Crystal record: ZnAg3Zr4Bi4 (I4mm)

ZnAg3Zr4Bi4 was modelled from MgZrBi (P4/nmm) by replacing 25% of the Mg by Zn in an ordered pattern, then replacing Mg by Ag.

Method
We optimised the atoms and lattice with plane-wave r2SCAN, keeping the symmetry. For comparison we relaxed it with the hybrid HSE06, PBEsol and the machine-learned potential PET-OMat-S.

Computing times, on virtual CPUs of a shared AMD EPYC server
Method | k-points | One run
r2SCAN | 6×6×6 | 2.4 min on 1 CPU
PBEsol | 6×6×6 | 86 s on 1 CPU
r2SCAN+SOC | 6×6×6 | 95 s on 4 CPUs
HSE06 | 6×6×6 | 64 s on 16 CPUs
PET-OMat-S | n/a | under 1 s on 1 CPU
One run is the wall time to compute the 12-atom cell from scratch, at fixed geometry with those k-points, plus any analysis of its bands, orbitals and charges, which differs between methods.

HSE06 tends to make a metal's bands too wide and its moments too large, so a GGA is often nearer to measurement. The density of states is a broadened average over interpolated bands, and can be 20% or more from the value at the Fermi level itself.

Properties
Property | r2SCAN | HSE06 | PBEsol | PET-OMat-S
Formation energy (eV/atom) | −0.209 | −0.227 | −0.216 | −0.182
Volume per atom (Å³) | 23.79 | 24.18 | 22.66 | 23.77
Bulk modulus (GPa) | n/a | n/a | 74 | 64
Density of states within 0.4 eV of E_F (states/eV per atom) | 0.74 | 0.56 | 0.76 | n/a
Highest phonon at Γ (cm⁻¹) | 203 | n/a | 212 | 213

It has no band gap in r2SCAN. It has none in HSE06 either.

Stability
At 0 K, r2SCAN finds no imaginary vibration at the zone centre.

Structure
data_ZnAg3Zr4Bi4
_symmetry_space_group_name_H-M 'I4mm'
_symmetry_Int_Tables_number 107
_cell_length_a 6.303
_cell_length_b 6.303
_cell_length_c 14.37
_cell_angle_alpha 90
_cell_angle_beta 90
_cell_angle_gamma 90
loop_
_atom_site_label
_atom_site_fract_x
_atom_site_fract_y
_atom_site_fract_z
Zn1 0 0 0.888
Ag1 0 0 0.3913
Ag2 0 0.5 0.1092
Zr1 0.2518 0.2518 0.2509
Bi1 0 0 0.0964
Bi2 0 0 0.5965
Bi3 0 0.5 0.403